Relaxed structures: Li2BiAsF12

Biaxial strain was applied to Li2BiAsF12 in the (001) plane. Positive strain is tensile. Indices refer to the conventional cell of the ordered crystal (P-1). The atoms and the rest of the lattice relaxed, so that the only stress is the imposed one.

Li2BiAsF12 (P-1), -0.8% biaxial strain in the (001) plane, relaxed in PBE:
{"group": "P-1", "cell": {"a": 5.308, "b": 5.482, "c": 9.287, "alpha": 106.06, "beta": 90.07, "gamma": 118.59}, "sites": [["As", "1a", 0, 0, 0], ["Bi", "1f", 0.5, 0, 0.5], ["F", "2i", 0.0206, 0.2225, 0.8893], ["F", "2i", 0.0647, 0.7731, 0.8463], ["F", "2i", 0.0673, 0.7396, 0.4232], ["F", "2i", 0.3782, 0.2213, 0.0636], ["F", "2i", 0.4246, 0.2448, 0.6834], ["F", "2i", 0.4854, 0.7437, 0.6246], ["Li", "2i", 0.2596, 0.5094, 0.7631]]}

Li2BiAsF12 (P-1), +0.8% biaxial strain in the (001) plane, relaxed in PBE:
{"group": "P-1", "cell": {"a": 5.394, "b": 5.57, "c": 9.26, "alpha": 106.65, "beta": 90.1, "gamma": 118.59}, "sites": [["As", "1a", 0, 0, 0], ["Bi", "1f", 0.5, 0, 0.5], ["F", "2i", 0.0251, 0.2179, 0.8883], ["F", "2i", 0.0641, 0.7724, 0.8468], ["F", "2i", 0.0734, 0.7459, 0.4199], ["F", "2i", 0.3728, 0.2178, 0.0666], ["F", "2i", 0.4256, 0.2488, 0.6818], ["F", "2i", 0.4749, 0.7456, 0.6248], ["Li", "2i", 0.2595, 0.5093, 0.7624]]}

Li2BiAsF12 (P-1), +1.6% biaxial strain in the (001) plane, relaxed in PBE:
{"group": "P-1", "cell": {"a": 5.437, "b": 5.614, "c": 9.256, "alpha": 106.98, "beta": 90.13, "gamma": 118.59}, "sites": [["As", "1a", 0, 0, 0], ["Bi", "1f", 0.5, 0, 0.5], ["F", "2i", 0.028, 0.2157, 0.888], ["F", "2i", 0.0637, 0.7717, 0.8472], ["F", "2i", 0.0765, 0.7493, 0.4179], ["F", "2i", 0.3701, 0.2158, 0.0684], ["F", "2i", 0.426, 0.251, 0.6807], ["F", "2i", 0.469, 0.7465, 0.6247], ["Li", "2i", 0.2598, 0.5098, 0.762]]}

Li2BiAsF12 (P-1), +1.6% biaxial strain in the (001) plane, other dimensions held, relaxed in PBE:
{"group": "P-1", "cell": {"a": 5.437, "b": 5.614, "c": 9.287, "alpha": 106.59, "beta": 90.09, "gamma": 118.59}, "sites": [["As", "1a", 0, 0, 0], ["Bi", "1f", 0.5, 0, 0.5], ["F", "2i", 0.0293, 0.2164, 0.8878], ["F", "2i", 0.0675, 0.7746, 0.8492], ["F", "2i", 0.0777, 0.7486, 0.4175], ["F", "2i", 0.3689, 0.2165, 0.0692], ["F", "2i", 0.4231, 0.2484, 0.6788], ["F", "2i", 0.4685, 0.7462, 0.625], ["Li", "2i", 0.2593, 0.5083, 0.7619]]}
